Hexagonal Zr2PtPdSi2 from first principles

Zr2PtPdSi2 was built from Zr2PtPdGa2 (P-6m2) by replacing Ga by Si.

The geometry is from PBEsol (our DFT code, 420 eV cutoff) under symmetry constraints.

Computing times, on virtual CPUs of a shared AMD EPYC server
Method | k-points | One run
PBEsol (our DFT code) | 10×10×6 | 42 s on 1 CPU
r2SCAN (our DFT code) | 10×10×6 | 32 s on 1 CPU
mBEEF (VASP) | 10×10×6 | not given
HSE06 (our DFT code) | 8×8×5 | 58 s on 4 CPUs
HISS+SOC (our DFT code) | 8×8×5 | 2.9 min on 12 CPUs
One run is the wall time to compute the 6-atom cell from scratch, at fixed geometry with those k-points, plus any analysis of its bands, orbitals and charges, which differs between methods.

A machine-learned potential finds that this structure, once disturbed, distorts and gains at least 184 meV per atom. The plasma energy is the unscreened one, from the bands' slopes on the Fermi surface, which was sampled on a fine grid of its own, and not on the k-mesh. It is not the plasmon's energy, which is shifted by transitions between bands. Among metals that have been measured, Drude fits to optical data mostly come within 10% of such values for simple and noble metals. They are up to about 40% lower for transition metals and their compounds, and lower still for strongly correlated ones. The mean over directions is a root mean square. Spin-orbit coupling can matter with Pt: in tests on metals with 5d elements, it lowered the plasma energy by 5% typically and 17% at most. The product ρλ of resistivity and mean free path follows from the Fermi surface alone, which was sampled on a fine grid of its own, and not on the k-mesh. It assumes one mean free path λ for all electrons, and gives neither ρ nor λ by itself. The smaller it is, the less resistivity a thin film's or wire's surfaces add. As a guide to real films it is rough: among metals that have been measured, fits to resistivity against thickness match it for some, and are larger for most, at times tenfold. The mean over directions is a harmonic one. Spin-orbit coupling can matter with Pt: in tests on W and Pt, it raised ρλ by 10 to 25%.

Hexagonal, P-6m2 (No. 187), with a = 4.182 Å, c = 6.584 Å
Si 1d (1/3, 2/3, 1/2), 1e (2/3, 1/3, 0)
Zr 2g (0, 0, 0.250)
Pd 1c (1/3, 2/3, 0)
Pt 1f (2/3, 1/3, 1/2)

Method | Formation energy (eV/atom) | Volume per atom (Å³) | Drude plasma energy (mean over directions), in eV | Resistivity times mean free path, ρλ (mean over directions), in 10⁻¹⁶ Ω m²
PBEsol | −0.950 | 16.62 | 2.94 | 19.0

It has no band gap in PBEsol. It has none in HSE06 or HISS+SOC either. r2SCAN in our DFT code disagrees on the Drude plasma energy (mean over directions), giving 4.35 eV.

At 0 K, PBEsol finds it unstable, with imaginary vibration at the zone centre (down to 199i cm⁻¹).